Relaxed structures: Y5Si3

The amount of Na in Y5Si3 was varied, by putting it in place of one Si atom in cells of 32 and 16 atoms. In each cell the atoms and the lattice relaxed.

Y5Si3 (P63/mcm), relaxed in r2SCAN+D3(BJ)-ATM:
{"group": "P6_3/mcm", "cell": {"a": 8.427, "c": 6.365}, "sites": [["Si", "6g", 0, 0.3939, 0.75], ["Y", "4d", "1/3", "2/3", 0], ["Y", "6g", 0, 0.2433, 0.25]]}

Na substituting for Si in Y5Si3 (P63/mcm), 8.33% Na, relaxed in r2SCAN:
{"group": "Amm2", "cell": {"a": 12.786, "b": 14.893, "c": 8.458}, "sites": [["Na", "2b", 0.5, 0, 0.5794], ["Si", "2a", 0, 0, 0.6099], ["Si", "4c", 0.2625, 0, 0.3977], ["Si", "4d", 0, 0.1953, 0.1984], ["Si", "4e", 0.5, 0.1953, 0.199], ["Si", "8f", 0.2461, 0.1953, 0.8038], ["Y", "2a", 0, 0, 0.2459], ["Y", "2b", 0.5, 0, 0.2245], ["Y", "4c", 0.2403, 0, 0.7553], ["Y", "4d", 0, 0.1234, 0.8792], ["Y", "4e", 0.5, 0.1267, 0.8822], ["Y", "8f", 0.1242, 0.1652, 0.5016], ["Y", "8f", 0.2472, 0.1215, 0.1244], ["Y", "8f", 0.3705, 0.1793, 0.4993]]}

Na substituting for Si in Y5Si3 (P63/mcm), 8.33% Na, relaxed in PBEsol:
{"group": "Amm2", "cell": {"a": 12.566, "b": 14.715, "c": 8.382}, "sites": [["Na", "2b", 0.5, 0, 0.5825], ["Si", "2a", 0, 0, 0.6091], ["Si", "4c", 0.2611, 0, 0.3978], ["Si", "4d", 0, 0.1962, 0.1983], ["Si", "4e", 0.5, 0.1961, 0.2005], ["Si", "8f", 0.2458, 0.1959, 0.803], ["Y", "2a", 0, 0, 0.2456], ["Y", "2b", 0.5, 0, 0.2242], ["Y", "4c", 0.24, 0, 0.7555], ["Y", "4d", 0, 0.1234, 0.8788], ["Y", "4e", 0.5, 0.127, 0.884], ["Y", "8f", 0.1244, 0.1648, 0.501], ["Y", "8f", 0.2474, 0.1215, 0.124], ["Y", "8f", 0.3702, 0.1792, 0.4992]]}

Na substituting for Si in Y5Si3 (P63/mcm), 8.33% Na, relaxed in r2SCAN+D3(BJ)-ATM:
{"group": "Amm2", "cell": {"a": 12.715, "b": 14.838, "c": 8.431}, "sites": [["Na", "2b", 0.5, 0, 0.5786], ["Si", "2a", 0, 0, 0.6097], ["Si", "4c", 0.2626, 0, 0.3979], ["Si", "4d", 0, 0.1954, 0.1984], ["Si", "4e", 0.5, 0.1953, 0.1992], ["Si", "8f", 0.2461, 0.1953, 0.8038], ["Y", "2a", 0, 0, 0.2457], ["Y", "2b", 0.5, 0, 0.2241], ["Y", "4c", 0.2406, 0, 0.7558], ["Y", "4d", 0, 0.1233, 0.8794], ["Y", "4e", 0.5, 0.1265, 0.882], ["Y", "8f", 0.1243, 0.1651, 0.5015], ["Y", "8f", 0.2473, 0.1214, 0.1244], ["Y", "8f", 0.3705, 0.1792, 0.4995]]}

Na substituting for Si in Y5Si3 (P63/mcm), 8.33% Na, relaxed in HSE06:
{"group": "Amm2", "cell": {"a": 12.754, "b": 14.878, "c": 8.44}, "sites": [["Na", "2b", 0.5, 0, 0.5829], ["Si", "2a", 0, 0, 0.6093], ["Si", "4c", 0.261, 0, 0.3975], ["Si", "4d", 0, 0.1956, 0.1985], ["Si", "4e", 0.5, 0.1958, 0.1994], ["Si", "8f", 0.2463, 0.1955, 0.8033], ["Y", "2a", 0, 0, 0.2456], ["Y", "2b", 0.5, 0, 0.2267], ["Y", "4c", 0.2396, 0, 0.7552], ["Y", "4d", 0, 0.1231, 0.8794], ["Y", "4e", 0.5, 0.1267, 0.8838], ["Y", "8f", 0.1242, 0.1654, 0.5014], ["Y", "8f", 0.2472, 0.1213, 0.1236], ["Y", "8f", 0.3709, 0.1788, 0.4987]]}

Na substituting for Si in Y5Si3 (P63/mcm), 16.7% Na, relaxed in r2SCAN:
16
Lattice="0 0 6.3878 8.468 0 0 -4.234 7.5863 0" pbc="T T T"
Y 1.903 0 1.597
Na 4.929 0 1.596
Y -1.001 1.941 1.597
Si 1.692 2.936 1.597
Si -2.542 4.65 1.597
Y 3.233 5.646 1.597
Y 4.248 2.708 3.237
Y 0.014 4.879 3.237
Si 3.406 0 4.791
Y 6.405 0 4.791
Y 1.074 1.839 4.791
Si 6.822 2.946 4.791
Si 2.588 4.64 4.791
Y -3.16 5.747 4.791
Y 4.248 2.708 6.345
Y 0.014 4.878 6.345

Na substituting for Si in Y5Si3 (P63/mcm), 16.7% Na, relaxed in PBEsol:
16
Lattice="0 0 6.2731 8.3929 0 0 -4.1964 7.4808 0" pbc="T T T"
Y 1.877 0 1.568
Na 4.898 0 1.569
Y -0.983 1.918 1.568
Si 1.684 2.911 1.568
Si -2.513 4.57 1.568
Y 3.213 5.563 1.568
Y 4.205 2.66 3.185
Y 0.008 4.821 3.185
Si 3.373 0 4.705
Y 6.359 0 4.705
Y 1.061 1.815 4.705
Si 6.754 2.91 4.705
Si 2.558 4.57 4.705
Y -3.135 5.666 4.705
Y 4.205 2.66 6.224
Y 0.008 4.821 6.224

Na substituting for Si in Y5Si3 (P63/mcm), 16.7% Na, relaxed in r2SCAN+D3(BJ)-ATM:
16
Lattice="-0.0001 0 6.3505 8.4416 0 -0.0001 -4.2208 7.5543 0" pbc="T T T"
Y 1.897 0 1.588
Na 4.909 0 1.588
Y -0.998 1.928 1.587
Si 1.687 2.926 1.587
Si -2.534 4.628 1.587
Y 3.223 5.626 1.587
Y 4.234 2.693 3.219
Y 0.013 4.862 3.219
Si 3.398 0 4.762
Y 6.391 0 4.763
Y 1.07 1.831 4.763
Si 6.8 2.933 4.763
Si 2.579 4.621 4.763
Y -3.151 5.723 4.763
Y 4.234 2.692 6.306
Y 0.013 4.862 6.306

Na substituting for Si in Y5Si3 (P63/mcm), 16.7% Na, relaxed in HSE06:
16
Lattice="0 0 6.3761 8.453 0 0 -4.2265 7.5791 0" pbc="T T T"
Y 1.914 0 1.594
Na 4.945 0 1.594
Y -0.986 1.941 1.594
Si 1.692 2.941 1.594
Si -2.535 4.638 1.594
Y 3.24 5.638 1.594
Y 4.236 2.702 3.23
Y 0.009 4.877 3.23
Si 3.394 0 4.782
Y 6.388 0 4.782
Y 1.06 1.836 4.782
Si 6.802 2.95 4.782
Si 2.576 4.629 4.782
Y -3.166 5.743 4.782
Y 4.236 2.702 6.334
Y 0.009 4.877 6.334
